Relaxed structures: Ni3Ge

In Ni3Ge, one Ni atom in 24 was replaced by Si or Sb. All runs used one cell of 32 atoms, in which the atoms and the lattice relaxed.

Si substituting for Ni in Ni3Ge (Pm-3m), 1 in 24, relaxed in r2SCAN:
{"group": "P4/mmm", "cell": {"a": 7.133, "c": 6.976}, "sites": [["Ge", "4j", 0.2632, 0.2632, 0], ["Ge", "4k", 0.2468, 0.2468, 0.5], ["Ni", "1b", 0, 0, 0.5], ["Ni", "1c", 0.5, 0.5, 0], ["Ni", "1d", 0.5, 0.5, 0.5], ["Ni", "2e", 0, 0.5, 0.5], ["Ni", "2f", 0, 0.5, 0], ["Ni", "8s", 0, 0.2462, 0.2372], ["Ni", "8t", 0.2486, 0.5, 0.2548], ["Si", "1a", 0, 0, 0]]}

Si substituting for Ni in Ni3Ge (Pm-3m), 1 in 24, relaxed in PBEsol:
{"group": "P4/mmm", "cell": {"a": 7.119, "c": 6.961}, "sites": [["Ge", "4j", 0.2634, 0.2634, 0], ["Ge", "4k", 0.2468, 0.2468, 0.5], ["Ni", "1b", 0, 0, 0.5], ["Ni", "1c", 0.5, 0.5, 0], ["Ni", "1d", 0.5, 0.5, 0.5], ["Ni", "2e", 0, 0.5, 0.5], ["Ni", "2f", 0, 0.5, 0], ["Ni", "8s", 0, 0.2464, 0.2376], ["Ni", "8t", 0.2486, 0.5, 0.2549], ["Si", "1a", 0, 0, 0]]}

Si substituting for Ni in Ni3Ge (Pm-3m), 1 in 24, relaxed in HSE12s:
{"group": "P4/mmm", "cell": {"a": 7.124, "c": 6.9}, "sites": [["Ge", "4j", 0.2661, 0.2661, 0], ["Ge", "4k", 0.2462, 0.2462, 0.5], ["Ni", "1b", 0, 0, 0.5], ["Ni", "1c", 0.5, 0.5, 0], ["Ni", "1d", 0.5, 0.5, 0.5], ["Ni", "2e", 0, 0.5, 0.5], ["Ni", "2f", 0, 0.5, 0], ["Ni", "8s", 0, 0.2448, 0.2336], ["Ni", "8t", 0.2485, 0.5, 0.2559], ["Si", "1a", 0, 0, 0]]}

Si substituting for Ni in Ni3Ge (Pm-3m), 1 in 24, relaxed in HSE06:
{"group": "P4/mmm", "cell": {"a": 7.14, "c": 6.944}, "sites": [["Ge", "4j", 0.2652, 0.2652, 0], ["Ge", "4k", 0.2462, 0.2462, 0.5], ["Ni", "1b", 0, 0, 0.5], ["Ni", "1c", 0.5, 0.5, 0], ["Ni", "1d", 0.5, 0.5, 0.5], ["Ni", "2e", 0, 0.5, 0.5], ["Ni", "2f", 0, 0.5, 0], ["Ni", "8s", 0, 0.2452, 0.2346], ["Ni", "8t", 0.2486, 0.5, 0.2555], ["Si", "1a", 0, 0, 0]]}

Sb substituting for Ni in Ni3Ge (Pm-3m), 1 in 24, relaxed in r2SCAN:
{"group": "P4/mmm", "cell": {"a": 7.215, "c": 7.02}, "sites": [["Ge", "4j", 0.2713, 0.2713, 0], ["Ge", "4k", 0.2481, 0.2481, 0.5], ["Ni", "1b", 0, 0, 0.5], ["Ni", "1c", 0.5, 0.5, 0], ["Ni", "1d", 0.5, 0.5, 0.5], ["Ni", "2e", 0, 0.5, 0.5], ["Ni", "2f", 0, 0.5, 0], ["Ni", "8s", 0, 0.2542, 0.2488], ["Ni", "8t", 0.2498, 0.5, 0.2567], ["Sb", "1a", 0, 0, 0]]}

Sb substituting for Ni in Ni3Ge (Pm-3m), 1 in 24, relaxed in PBEsol:
{"group": "P4/mmm", "cell": {"a": 7.197, "c": 7.005}, "sites": [["Ge", "4j", 0.2711, 0.2711, 0], ["Ge", "4k", 0.2481, 0.2481, 0.5], ["Ni", "1b", 0, 0, 0.5], ["Ni", "1c", 0.5, 0.5, 0], ["Ni", "1d", 0.5, 0.5, 0.5], ["Ni", "2e", 0, 0.5, 0.5], ["Ni", "2f", 0, 0.5, 0], ["Ni", "8s", 0, 0.2543, 0.249], ["Ni", "8t", 0.2498, 0.5, 0.2567], ["Sb", "1a", 0, 0, 0]]}

Sb substituting for Ni in Ni3Ge (Pm-3m), 1 in 24, relaxed in HSE12s:
{"group": "P4/mmm", "cell": {"a": 7.216, "c": 6.919}, "sites": [["Ge", "4j", 0.2735, 0.2735, 0], ["Ge", "4k", 0.2477, 0.2477, 0.5], ["Ni", "1b", 0, 0, 0.5], ["Ni", "1c", 0.5, 0.5, 0], ["Ni", "1d", 0.5, 0.5, 0.5], ["Ni", "2e", 0, 0.5, 0.5], ["Ni", "2f", 0, 0.5, 0], ["Ni", "8s", 0, 0.2526, 0.2462], ["Ni", "8t", 0.2497, 0.5, 0.2578], ["Sb", "1a", 0, 0, 0]]}

Sb substituting for Ni in Ni3Ge (Pm-3m), 1 in 24, relaxed in HSE06:
{"group": "P4/mmm", "cell": {"a": 7.224, "c": 6.976}, "sites": [["Ge", "4j", 0.2727, 0.2727, 0], ["Ge", "4k", 0.2478, 0.2478, 0.5], ["Ni", "1b", 0, 0, 0.5], ["Ni", "1c", 0.5, 0.5, 0], ["Ni", "1d", 0.5, 0.5, 0.5], ["Ni", "2e", 0, 0.5, 0.5], ["Ni", "2f", 0, 0.5, 0], ["Ni", "8s", 0, 0.2529, 0.2468], ["Ni", "8t", 0.2497, 0.5, 0.2573], ["Sb", "1a", 0, 0, 0]]}
